Hexagonal Mg3La3Tl2Ga from first principles

Mg3La3Tl2Ga was built from MgLaTl (P-62m) by replacing 33.3% of the Tl by Ga in an ordered pattern.

Method
PBE: plane-wave DFT (our DFT code), gave the structure
PET-OMat-S: machine-learned potential, relaxed for itself
LAK: meta-GGA DFT (VASP), at the PBE geometry

Computing times, on virtual CPUs of a shared Intel Xeon (Granite Rapids) server
Method | k-points | One run
PBE (our DFT code) | 4×4×6 | 89 s on 1 CPU
LAK (VASP) | 4×4×6 | not given
PET-OMat-S | n/a | under 1 s on 1 CPU
One run is the wall time to compute the 9-atom cell from scratch, at fixed geometry with those k-points, plus any analysis of its bands, orbitals and charges, which differs between methods.

The density of states is a broadened average over interpolated bands, and can be 20% or more from the value at the Fermi level itself.

Structure
The crystal is hexagonal (P-6). Its primitive cell in POSCAR format:
Mg3La3Tl2Ga
1.0
7.7706 0 0
-3.8853 6.7295 0
0 0 4.7918
Mg La Ga Tl
3 3 1 2
Direct
0.0089 0.7591 0.5
0.2409 0.2498 0.5
0.7502 0.9911 0.5
0.5659 0.5749 0
0.4251 0.991 0
0.009 0.4341 0
0.3333 0.6667 0.5
0 0 0
0.6667 0.3333 0.5

Properties
Property | PBE | PET-OMat-S | LAK
Formation energy (eV/atom) | −0.416 | −0.411 | n/a
Volume per atom (Å³) | 27.84 | 27.78 | n/a
Bulk modulus (GPa) | 47 | 46 | n/a
Density of states within 0.4 eV of E_F (states/eV per atom) | 0.50 | n/a | 0.35
Shear modulus (GPa) | 32 | 29 | n/a

It has no band gap in PBE.

Stability
At 0 K, PBE finds no imaginary vibration at the zone centre.